Relaxed structures: Ba2Al

Films of Ba2Al with (010) faces were cut to different thicknesses. Each has the bulk's composition, and bare surfaces. The in-plane lattice was held at the bulk's, and all atoms relaxed.

Ba2Al (C2/m), relaxed in PBEsol (GPAW):
{"group": "C2/m", "cell": {"a": 17.968, "b": 4.53, "c": 6.869, "beta": 102.94}, "sites": [["Al", "4i", 0.2357, 0.5, 0.3898], ["Ba", "4i", 0.0861, 0, 0.2949], ["Ba", "4i", 0.1584, 0.5, 0.8262]]}

The (010) surface of Ba2Al (C2/m), 4.5 Å film, relaxed in r2SCAN (VASP):
12
Lattice="18.4022 -0.2341 0 -1.23 6.9944 0 0 0 15.265" pbc="T T F"
Ba 10.815 1.767 5.904
Ba 6.357 4.993 5.904
Ba 2.382 2.105 6.701
Ba 14.79 4.655 6.701
Al 14.062 0.696 6.888
Al 3.11 6.064 6.888
Al 12.926 2.45 8.377
Al 4.246 4.31 8.377
Ba 6.204 1.275 8.564
Ba 10.968 5.485 8.564
Ba 16.173 1.379 9.361
Ba 0.999 5.382 9.361

The (010) surface of Ba2Al (C2/m), 4.5 Å film, relaxed in PBEsol (GPAW):
12
Lattice="17.7389 -0.0011 0 -1.0998 6.7795 0 0 0 15.265" pbc="T T F"
Ba 10.408 1.928 5.925
Ba 6.232 4.851 5.925
Ba 2.252 2.178 6.67
Ba 14.387 4.601 6.67
Al 13.643 0.872 6.824
Al 2.996 5.907 6.824
Al 12.416 2.516 8.441
Al 4.224 4.262 8.441
Ba 6.068 1.212 8.595
Ba 10.571 5.567 8.595
Ba 15.651 1.461 9.34
Ba 0.988 5.318 9.34

The (010) surface of Ba2Al (C2/m), 6.8 Å film, relaxed in r2SCAN (VASP):
18
Lattice="18.4022 -0.2341 0 -1.23 6.9944 0 0 0 17.53" pbc="T T F"
Ba 10.754 1.633 5.56
Ba 6.419 5.127 5.56
Ba 3.473 2.188 6.717
Ba 13.699 4.573 6.717
Al 13.536 0.957 7.424
Al 3.637 5.803 7.424
Ba 7.349 1.258 8.765
Ba 16.647 1.329 8.765
Al 11.651 2.326 8.765
Al 5.521 4.435 8.765
Ba 0.526 5.431 8.765
Ba 9.823 5.502 8.765
Al 13.536 0.957 10.106
Al 3.637 5.803 10.106
Ba 3.473 2.188 10.813
Ba 13.699 4.573 10.813
Ba 10.754 1.633 11.97
Ba 6.419 5.127 11.97

The (010) surface of Ba2Al (C2/m), 6.8 Å film, relaxed in PBEsol (GPAW):
18
Lattice="17.7389 -0.0011 0 -1.0998 6.7795 0 0 0 17.53" pbc="T T F"
Ba 10.305 1.774 5.599
Ba 6.334 5.004 5.599
Ba 3.35 2.211 6.732
Ba 13.289 4.567 6.732
Al 13.038 1.008 7.404
Al 3.601 5.77 7.404
Ba 7.143 1.303 8.765
Ba 16.081 1.469 8.765
Al 11.198 2.397 8.765
Al 5.441 4.381 8.765
Ba 0.558 5.309 8.765
Ba 9.496 5.475 8.765
Al 13.038 1.008 10.126
Al 3.601 5.77 10.126
Ba 3.35 2.211 10.798
Ba 13.289 4.567 10.798
Ba 10.305 1.774 11.931
Ba 6.334 5.004 11.931

The (010) surface of Ba2Al (C2/m), 9.1 Å film, relaxed in r2SCAN (VASP):
24
Lattice="18.4022 -0.2341 0 -1.23 6.9944 0 0 0 19.795" pbc="T T F"
Ba 16.52 1.36 6.869
Ba 10.463 1.787 6.875
Ba 6.71 4.974 6.875
Ba 0.652 5.401 6.869
Ba 4.297 1.691 7.288
Ba 12.876 5.07 7.288
Al 13.492 1.573 8.45
Al 3.68 5.188 8.45
Al 15.279 0.216 9.895
Ba 7.152 0.793 9.901
Ba 1.434 2.588 9.894
Al 11.71 2.93 9.9
Al 5.463 3.83 9.9
Ba 15.738 4.173 9.894
Ba 10.02 5.968 9.901
Al 1.894 6.544 9.895
Al 13.496 1.573 11.345
Al 3.676 5.187 11.345
Ba 4.29 1.69 12.507
Ba 12.883 5.071 12.507
Ba 16.526 1.359 12.92
Ba 10.469 1.787 12.926
Ba 6.704 4.974 12.926
Ba 0.647 5.401 12.92

The (010) surface of Ba2Al (C2/m), 9.1 Å film, relaxed in PBEsol (GPAW):
24
Lattice="17.7389 -0.0011 0 -1.0998 6.7795 0 0 0 19.795" pbc="T T F"
Ba 16.049 1.507 6.949
Ba 0.59 5.272 6.949
Ba 10.007 1.881 6.952
Ba 6.632 4.897 6.952
Ba 4.162 1.695 7.275
Ba 12.478 5.084 7.275
Al 13.029 1.694 8.411
Al 3.61 5.084 8.411
Al 14.772 0.343 9.897
Ba 6.926 0.779 9.899
Ba 1.393 2.61 9.896
Al 11.286 3.045 9.898
Al 5.353 3.733 9.898
Ba 15.246 4.168 9.896
Ba 9.713 5.999 9.899
Al 1.867 6.436 9.897
Al 13.03 1.694 11.384
Al 3.609 5.085 11.384
Ba 4.158 1.695 12.52
Ba 12.481 5.084 12.52
Ba 16.051 1.507 12.843
Ba 10.009 1.881 12.846
Ba 6.63 4.897 12.846
Ba 0.588 5.271 12.843
